Relaxed structures: Hg3PbS2Se2

In Hg3PbS2Se2, every Pb atom was replaced by Be, Mg or Cd. Each began in the structure of Hg3PbS2Se2, and the atoms and the lattice relaxed within its symmetry.

Hg3PbS2Se2 (Cmm2), relaxed in LAK (VASP) (doubtful: it relaxed to a cell whose proportions differ from the given one's by over 8%):
{"group": "Cmm2", "cell": {"a": 8.69, "b": 9.543, "c": 6.027}, "sites": [["Hg", "2b", 0, 0.5, 0.0107], ["Hg", "4c", 0.25, 0.25, 0.5108], ["Pb", "2a", 0, 0, 0.9394], ["S", "4e", 0, 0.2804, 0.7459], ["Se", "4d", 0.2427, 0, 0.2682]]}

Hg3PbS2Se2 (Cmm2), relaxed in HSE06 (VASP) (doubtful: it relaxed to a cell whose proportions differ from the given one's by over 8%):
{"group": "Cmm2", "cell": {"a": 8.526, "b": 9.277, "c": 6.0}, "sites": [["Hg", "2b", 0, 0.5, 0.0057], ["Hg", "4c", 0.25, 0.25, 0.5104], ["Pb", "2a", 0, 0, 0.9471], ["S", "4e", 0, 0.2801, 0.7433], ["Se", "4d", 0.2465, 0, 0.2699]]}

Hg3BeS2Se2 (Cmm2), relaxed in LAK (VASP):
{"group": "Cmm2", "cell": {"a": 8.3, "b": 8.388, "c": 5.858}, "sites": [["Be", "2a", 0, 0, 0.04], ["Hg", "2b", 0, 0.5, 0.9703], ["Hg", "4c", 0.25, 0.25, 0.4854], ["S", "4d", 0.2191, 0, 0.2234], ["Se", "4e", 0, 0.2149, 0.7861]]}

Hg3BeS2Se2 (Cmm2), relaxed in HSE06 (VASP):
{"group": "Cmm2", "cell": {"a": 8.12, "b": 8.24, "c": 5.771}, "sites": [["Be", "2a", 0, 0, 0.0282], ["Hg", "2b", 0, 0.5, 0.9885], ["Hg", "4c", 0.25, 0.25, 0.4857], ["S", "4d", 0.2213, 0, 0.2238], ["Se", "4e", 0, 0.2183, 0.7821]]}

Hg3MgS2Se2 (Cmm2), relaxed in LAK (VASP):
{"group": "Cmm2", "cell": {"a": 8.592, "b": 8.616, "c": 6.084}, "sites": [["Hg", "2b", 0, 0.5, 0.9971], ["Hg", "4c", 0.25, 0.25, 0.488], ["Mg", "2a", 0, 0, 0.0238], ["S", "4d", 0.2417, 0, 0.2409], ["Se", "4e", 0, 0.2373, 0.7607]]}

Hg3MgS2Se2 (Cmm2), relaxed in HSE06 (VASP):
{"group": "Cmm2", "cell": {"a": 8.464, "b": 8.478, "c": 5.992}, "sites": [["Hg", "2b", 0, 0.5, 0.0021], ["Hg", "4c", 0.25, 0.25, 0.488], ["Mg", "2a", 0, 0, 0.0209], ["S", "4d", 0.245, 0, 0.2434], ["Se", "4e", 0, 0.2406, 0.7571]]}

Hg3CdS2Se2 (Cmm2), relaxed in LAK (VASP):
{"group": "Cmm2", "cell": {"a": 8.709, "b": 8.71, "c": 6.168}, "sites": [["Cd", "2a", 0, 0, 0.0146], ["Hg", "2b", 0, 0.5, 0.0079], ["Hg", "4c", 0.25, 0.25, 0.4895], ["S", "4d", 0.2483, 0, 0.2476], ["Se", "4e", 0, 0.2475, 0.7517]]}

Hg3CdS2Se2 (Cmm2), held on the lattice of Hg3PbS2Se2, relaxed in r2SCAN (VASP):
{"group": "Cmm2", "cell": {"a": 8.57, "b": 9.746, "c": 5.511}, "sites": [["Cd", "2a", 0, 0, 0.9383], ["Hg", "2b", 0, 0.5, 0.0249], ["Hg", "4c", 0.25, 0.25, 0.5047], ["S", "4e", 0, 0.2476, 0.7577], ["Se", "4d", 0.2373, 0, 0.256]]}

Hg3CdS2Se2 (Cmm2), held on the lattice of Hg3PbS2Se2, relaxed in PBEsol (VASP):
{"group": "Cmm2", "cell": {"a": 8.466, "b": 9.474, "c": 5.66}, "sites": [["Cd", "2a", 0, 0, 0.9639], ["Hg", "2b", 0, 0.5, 0.993], ["Hg", "4c", 0.25, 0.25, 0.5034], ["S", "4e", 0, 0.2493, 0.7596], ["Se", "4d", 0.2441, 0, 0.2585]]}

Hg3CdS2Se2 (Cmm2), held on the lattice of Hg3PbS2Se2, relaxed in LAK (VASP) (doubtful: it relaxed to a cell whose proportions differ from the given one's by over 8%):
{"group": "Cmm2", "cell": {"a": 8.691, "b": 9.535, "c": 6.032}, "sites": [["Cd", "2a", 0, 0, 0.9525], ["Hg", "2b", 0, 0.5, 0.0252], ["Hg", "4c", 0.25, 0.25, 0.5083], ["S", "4e", 0, 0.2468, 0.7526], ["Se", "4d", 0.2388, 0, 0.2503]]}

Hg3CdS2Se2 (Cmm2), held on the lattice of Hg3PbS2Se2, relaxed in HSE06 (VASP) (doubtful: it relaxed to a cell whose proportions differ from the given one's by over 8%):
{"group": "Cmm2", "cell": {"a": 8.527, "b": 9.277, "c": 6.001}, "sites": [["Cd", "2a", 0, 0, 0.973], ["Hg", "2b", 0, 0.5, 0.9952], ["Hg", "4c", 0.25, 0.25, 0.5061], ["S", "4e", 0, 0.2495, 0.7551], ["Se", "4d", 0.246, 0, 0.2547]]}
